Relaxed structures: MnSnO3

One point defect at a time was put into MnSnO3: Sn vacancy; Mn-on-Sn antisite; Mn interstitial. The perfect cell has 40 atoms. Its lattice was held, and the atoms relaxed.

A neutral Sn vacancy in MnSnO3 (R-3), 40-atom cell, spin-polarized, relaxed in PBE (VASP):
39
Lattice="-5.4193 3.1288 -4.884 5.4193 3.1288 -4.884 0 -6.2576 -4.884" pbc="T T T"
O 1.83 -0.177 -10.974
O -0.996 -1.33 -10.826
O -0.71 1.498 -10.8
Mn -2.748 -1.503 -9.97
Mn 2.722 -1.537 -10.031
Mn 0.053 3.046 -9.934
Mn 0.041 -0.011 -9.711
O -4.139 -1.525 -8.756
O 0.972 -1.479 -8.78
O 3.314 -2.784 -8.742
O 0.848 1.486 -8.727
O 0.772 4.217 -8.691
O -1.85 -2.972 -8.517
O -1.928 -0.142 -8.546
O 3.578 -0.132 -8.454
O -1.634 3.122 -8.455
Sn 0.041 -3.031 -7.621
Sn 2.633 1.529 -7.581
Sn -2.691 1.526 -7.541
Sn -2.813 -1.691 -7.075
Sn 2.995 -1.614 -7.04
Sn -0.118 3.389 -6.97
O 1.702 -3.017 -6.252
O -0.86 -1.715 -6.206
O -3.527 0.043 -6.18
O 1.969 0.039 -6.203
O -1.056 1.665 -6.168
O 1.743 2.934 -6.228
O -0.845 -4.538 -6.13
O 4.33 1.569 -6.105
O -3.54 3.012 -6.119
Mn 0.024 0.01 -5.321
Mn 0.044 -3.135 -4.471
Mn 2.735 1.613 -4.459
Mn -2.746 1.561 -4.4
O 0.882 -1.358 -3.589
O -1.656 -0.09 -3.59
O 0.748 1.47 -3.597
Sn -0.024 0.003 -2.138

A neutral Mn-on-Sn antisite in MnSnO3 (R-3), 40-atom cell, spin-polarized, relaxed in PBE (VASP):
{"group": "R3", "cell": {"a": 10.839, "c": 14.652}, "sites": [["Mn", "3a", 0, 0, 0.3639], ["Mn", "3a", 0, 0, 0.6396], ["Mn", "3a", 0, 0, 0.8407], ["Mn", "9b", 0.0038, 0.5036, 0.3644], ["Mn", "9b", 0.0089, 0.501, 0.6362], ["O", "9b", 0.0049, 0.6521, 0.249], ["O", "9b", 0.005, 0.1547, 0.2471], ["O", "9b", 0.0148, 0.1911, 0.5819], ["O", "9b", 0.0177, 0.8382, 0.087], ["O", "9b", 0.0183, 0.3378, 0.0861], ["O", "9b", 0.1458, 0.1423, 0.754], ["O", "9b", 0.1574, 0.6758, 0.0887], ["O", "9b", 0.1611, 0.012, 0.9054], ["Sn", "3a", 0, 0, 0.1517], ["Sn", "9b", 0.1659, 0.8316, 0.183], ["Sn", "9b", 0.1693, 0.3405, 0.4853]]}

A neutral Mn interstitial in MnSnO3 (R-3), 40-atom cell, spin-polarized, relaxed in PBE (VASP):
{"group": "R3", "cell": {"a": 10.839, "c": 14.652}, "sites": [["Mn", "3a", 0, 0, 0.0269], ["Mn", "3a", 0, 0, 0.3939], ["Mn", "3a", 0, 0, 0.6257], ["Mn", "9b", 0.0016, 0.5028, 0.3624], ["Mn", "9b", 0.0031, 0.503, 0.6376], ["O", "9b", 0.0019, 0.3442, 0.7588], ["O", "9b", 0.0037, 0.6555, 0.2418], ["O", "9b", 0.0157, 0.1878, 0.5786], ["O", "9b", 0.017, 0.1756, 0.2663], ["O", "9b", 0.0255, 0.8305, 0.0737], ["O", "9b", 0.1583, 0.1465, 0.7447], ["O", "9b", 0.1612, 0.6792, 0.089], ["O", "9b", 0.1687, 0.0183, 0.9121], ["Sn", "3a", 0, 0, 0.1973], ["Sn", "3a", 0, 0, 0.8316], ["Sn", "9b", 0.0011, 0.4993, 0.8476], ["Sn", "9b", 0.1671, 0.832, 0.4842]]}
